Relaxed structures: In5Sn

In In5Sn, every Sn atom was replaced by Zn or Ge. Each began in the structure of In5Sn, and the atoms and the lattice relaxed within its symmetry.

In5Sn (Cmmm), relaxed in PBEsol (our DFT code):
{"group": "Cmmm", "cell": {"a": 4.854, "b": 14.751, "c": 4.312}, "sites": [["In", "2a", 0, 0, 0], ["In", "4i", 0, 0.3328, 0], ["In", "4j", 0, 0.1665, 0.5], ["Sn", "2c", 0, 0.5, 0.5]]}

In5Sn (Cmmm), relaxed in BEEF-vdW (VASP):
{"group": "Cmmm", "cell": {"a": 5.015, "b": 15.385, "c": 4.473}, "sites": [["In", "2a", 0, 0, 0], ["In", "4i", 0, 0.3345, 0], ["In", "4j", 0, 0.1663, 0.5], ["Sn", "2c", 0, 0.5, 0.5]]}

In5Sn (Cmmm), relaxed in HSE06 (our DFT code):
{"group": "Cmmm", "cell": {"a": 5.088, "b": 14.352, "c": 4.404}, "sites": [["In", "2a", 0, 0, 0], ["In", "4i", 0, 0.3335, 0], ["In", "4j", 0, 0.1669, 0.5], ["Sn", "2c", 0, 0.5, 0.5]]}

In5Zn (Cmmm), relaxed in PBEsol (our DFT code):
{"group": "Cmmm", "cell": {"a": 4.982, "b": 13.194, "c": 4.351}, "sites": [["In", "2a", 0, 0, 0], ["In", "4i", 0, 0.3467, 0], ["In", "4j", 0, 0.1674, 0.5], ["Zn", "2c", 0, 0.5, 0.5]]}

In5Zn (Cmmm), relaxed in BEEF-vdW (VASP):
{"group": "Cmmm", "cell": {"a": 5.173, "b": 13.795, "c": 4.518}, "sites": [["In", "2a", 0, 0, 0], ["In", "4i", 0, 0.346, 0], ["In", "4j", 0, 0.1675, 0.5], ["Zn", "2c", 0, 0.5, 0.5]]}

In5Zn (Cmmm), relaxed in HSE06 (our DFT code):
{"group": "Cmmm", "cell": {"a": 5.153, "b": 13.076, "c": 4.451}, "sites": [["In", "2a", 0, 0, 0], ["In", "4i", 0, 0.3457, 0], ["In", "4j", 0, 0.1679, 0.5], ["Zn", "2c", 0, 0.5, 0.5]]}

In5Ge (Cmmm), relaxed in PBEsol (our DFT code):
{"group": "Cmmm", "cell": {"a": 4.74, "b": 13.806, "c": 4.463}, "sites": [["Ge", "2c", 0, 0.5, 0.5], ["In", "2a", 0, 0, 0], ["In", "4i", 0, 0.3409, 0], ["In", "4j", 0, 0.1648, 0.5]]}

In5Ge (Cmmm), relaxed in BEEF-vdW (VASP):
{"group": "Cmmm", "cell": {"a": 4.887, "b": 14.514, "c": 4.61}, "sites": [["Ge", "2c", 0, 0.5, 0.5], ["In", "2a", 0, 0, 0], ["In", "4i", 0, 0.3427, 0], ["In", "4j", 0, 0.1639, 0.5]]}

In5Ge (Cmmm), relaxed in HSE06 (our DFT code) (doubtful: it relaxed to a cell whose proportions differ from the given one's by over 8%):
{"group": "Cmmm", "cell": {"a": 5.074, "b": 14.113, "c": 4.252}, "sites": [["Ge", "2c", 0, 0.5, 0.5], ["In", "2a", 0, 0, 0], ["In", "4i", 0, 0.3466, 0], ["In", "4j", 0, 0.1689, 0.5]]}

In5Ge (Cmmm), held on the lattice of In5Sn, relaxed in r2SCAN (our DFT code):
{"group": "Cmmm", "cell": {"a": 4.895, "b": 14.852, "c": 4.37}, "sites": [["Ge", "2c", 0, 0.5, 0.5], ["In", "2a", 0, 0, 0], ["In", "4i", 0, 0.3506, 0], ["In", "4j", 0, 0.1695, 0.5]]}

In5Ge (Cmmm), held on the lattice of In5Sn, relaxed in PBEsol (our DFT code):
{"group": "Cmmm", "cell": {"a": 4.854, "b": 14.746, "c": 4.313}, "sites": [["Ge", "2c", 0, 0.5, 0.5], ["In", "2a", 0, 0, 0], ["In", "4i", 0, 0.3455, 0], ["In", "4j", 0, 0.1674, 0.5]]}

In5Ge (Cmmm), held on the lattice of In5Sn, relaxed in BEEF-vdW (VASP):
{"group": "Cmmm", "cell": {"a": 5.017, "b": 15.385, "c": 4.471}, "sites": [["Ge", "2c", 0, 0.5, 0.5], ["In", "2a", 0, 0, 0], ["In", "4i", 0, 0.3498, 0], ["In", "4j", 0, 0.1675, 0.5]]}

In5Ge (Cmmm), held on the lattice of In5Sn, relaxed in HSE06 (our DFT code):
{"group": "Cmmm", "cell": {"a": 5.089, "b": 14.353, "c": 4.402}, "sites": [["Ge", "2c", 0, 0.5, 0.5], ["In", "2a", 0, 0, 0], ["In", "4i", 0, 0.3482, 0], ["In", "4j", 0, 0.1686, 0.5]]}
